Relaxed structures: Hf4Pd4Te15Cl

A second Cl atom was put on Te sites at different distances from the first, in Cl-doped HfPdTe4. All runs used one cell of 24 atoms, in which the atoms and the lattice relaxed.

Hf4Pd4Te15Cl (P3m1), relaxed in r2SCAN+rVV10:
{"group": "P3m1", "cell": {"a": 7.932, "c": 12.376}, "sites": [["Cl", "1a", 0, 0, 0.112], ["Hf", "1b", "1/3", "2/3", 0.5006], ["Hf", "3d", 0.3329, 0.1664, 0.4983], ["Pd", "1b", "1/3", "2/3", 0.0016], ["Pd", "3d", 0.336, 0.168, 0.0004], ["Te", "1a", 0, 0, 0.6399], ["Te", "1c", "2/3", "1/3", 0.3572], ["Te", "1c", "2/3", "1/3", 0.8959], ["Te", "3d", 0.1672, 0.3345, 0.8881], ["Te", "3d", 0.1675, 0.335, 0.358], ["Te", "3d", 0.5004, 0.0009, 0.1124], ["Te", "3d", 0.5011, 0.0022, 0.6404]]}

Hf4Pd4Te15Cl (P3m1), relaxed in rVV10:
{"group": "P3m1", "cell": {"a": 8.063, "c": 12.335}, "sites": [["Cl", "1a", 0, 0, 0.1152], ["Hf", "1b", "1/3", "2/3", 0.5005], ["Hf", "3d", 0.3327, 0.1663, 0.4982], ["Pd", "1b", "1/3", "2/3", 0.0012], ["Pd", "3d", 0.3359, 0.1679, 0.0003], ["Te", "1a", 0, 0, 0.6421], ["Te", "1c", "2/3", "1/3", 0.355], ["Te", "1c", "2/3", "1/3", 0.8916], ["Te", "3d", 0.1668, 0.3337, 0.8854], ["Te", "3d", 0.1675, 0.335, 0.3559], ["Te", "3d", 0.5003, 0.0006, 0.1156], ["Te", "3d", 0.5012, 0.0024, 0.6427]]}

Hf2Pd2Te7Cl (C2/m), close pair, relaxed in r2SCAN+rVV10:
{"group": "C2/m", "cell": {"a": 13.62, "b": 7.913, "c": 12.365, "beta": 90.22}, "sites": [["Cl", "4i", 0.0783, 0.5, 0.8939], ["Hf", "4h", 0, 0.2517, 0.5], ["Hf", "4i", 0.2497, 0, 0.4984], ["Pd", "4g", 0, 0.2368, 0], ["Pd", "4i", 0.2439, 0.5, 0.9996], ["Te", "4i", 0.0814, 0, 0.3576], ["Te", "4i", 0.0835, 0.5, 0.3578], ["Te", "4i", 0.0912, 0, 0.8926], ["Te", "8j", 0.1667, 0.2429, 0.1135], ["Te", "8j", 0.1672, 0.2487, 0.6421]]}

Hf2Pd2Te7Cl (C2/m), close pair, relaxed in rVV10:
{"group": "C2/m", "cell": {"a": 13.839, "b": 8.034, "c": 12.347, "beta": 90.21}, "sites": [["Cl", "4i", 0.0783, 0.5, 0.3914], ["Hf", "4g", 0, 0.2522, 0], ["Hf", "4i", 0.2498, 0, 0.9982], ["Pd", "4h", 0, 0.2391, 0.5], ["Pd", "4i", 0.2453, 0.5, 0.5], ["Te", "4i", 0.0813, 0, 0.8556], ["Te", "4i", 0.0836, 0.5, 0.8557], ["Te", "4i", 0.0894, 0, 0.3888], ["Te", "8j", 0.1668, 0.2443, 0.6164], ["Te", "8j", 0.1672, 0.2485, 0.1441]]}

Hf2Pd2Te7Cl (P-3m1), middle pair, relaxed in r2SCAN+rVV10:
{"group": "P-3m1", "cell": {"a": 7.963, "c": 12.058}, "sites": [["Cl", "2d", "1/3", "2/3", 0.8847], ["Hf", "1b", 0, 0, 0.5], ["Hf", "3f", 0, 0.5, 0.5], ["Pd", "1a", 0, 0, 0], ["Pd", "3e", 0, 0.5, 0], ["Te", "2d", "1/3", "2/3", 0.3545], ["Te", "6i", 0.1671, 0.3341, 0.6439], ["Te", "6i", 0.1679, 0.3357, 0.1104]]}

Hf2Pd2Te7Cl (P-3m1), middle pair, relaxed in rVV10:
{"group": "P-3m1", "cell": {"a": 8.08, "c": 12.128}, "sites": [["Cl", "2d", "1/3", "2/3", 0.3795], ["Hf", "1a", 0, 0, 0], ["Hf", "3e", 0, 0.5, 0], ["Pd", "1b", 0, 0, 0.5], ["Pd", "3f", 0, 0.5, 0.5], ["Te", "2d", "1/3", "2/3", 0.8534], ["Te", "6i", 0.1672, 0.3343, 0.145], ["Te", "6i", 0.1683, 0.3366, 0.6125]]}

Hf2Pd2Te7Cl (Cm), far pair, relaxed in r2SCAN+rVV10:
{"group": "Cm", "cell": {"a": 13.637, "b": 7.845, "c": 12.502, "beta": 90.92}, "sites": [["Cl", "2a", 0.3178, 0.5, 0.1202], ["Cl", "2a", 0.3357, 0, 0.6112], ["Hf", "2a", 0.0004, 0, 0.5025], ["Hf", "2a", 0.0029, 0.5, 0.5012], ["Hf", "4b", 0.2495, 0.2537, 0.4995], ["Pd", "2a", 0.0103, 0, 0.9859], ["Pd", "2a", 0.4965, 0, 0.0025], ["Pd", "4b", 0.2495, 0.2539, 0.005], ["Te", "2a", 0.161, 0.5, 0.8906], ["Te", "2a", 0.1645, 0.5, 0.3597], ["Te", "2a", 0.1656, 0, 0.361], ["Te", "2a", 0.1844, 0, 0.8908], ["Te", "2a", 0.3327, 0, 0.1154], ["Te", "2a", 0.3353, 0.5, 0.6436], ["Te", "4b", 0.0812, 0.244, 0.1109], ["Te", "4b", 0.0871, 0.2502, 0.6443], ["Te", "4b", 0.4139, 0.2503, 0.887], ["Te", "4b", 0.4153, 0.249, 0.361]]}

Hf2Pd2Te7Cl (Cm), far pair, relaxed in rVV10:
{"group": "Cm", "cell": {"a": 13.853, "b": 7.975, "c": 12.464, "beta": 90.86}, "sites": [["Cl", "2a", 0.3184, 0.5, 0.1227], ["Cl", "2a", 0.3358, 0, 0.6124], ["Hf", "2a", 0.0005, 0, 0.5027], ["Hf", "2a", 0.0033, 0.5, 0.5012], ["Hf", "4b", 0.2497, 0.2542, 0.4994], ["Pd", "2a", 0.0089, 0, 0.9856], ["Pd", "2a", 0.4966, 0, 0.0028], ["Pd", "4b", 0.2492, 0.2529, 0.0053], ["Te", "2a", 0.1615, 0.5, 0.8883], ["Te", "2a", 0.165, 0.5, 0.3575], ["Te", "2a", 0.166, 0, 0.359], ["Te", "2a", 0.1837, 0, 0.8863], ["Te", "2a", 0.3329, 0, 0.1193], ["Te", "2a", 0.3354, 0.5, 0.6459], ["Te", "4b", 0.0806, 0.2433, 0.114], ["Te", "4b", 0.0872, 0.2499, 0.6465], ["Te", "4b", 0.4133, 0.2494, 0.8841], ["Te", "4b", 0.4159, 0.2492, 0.3589]]}
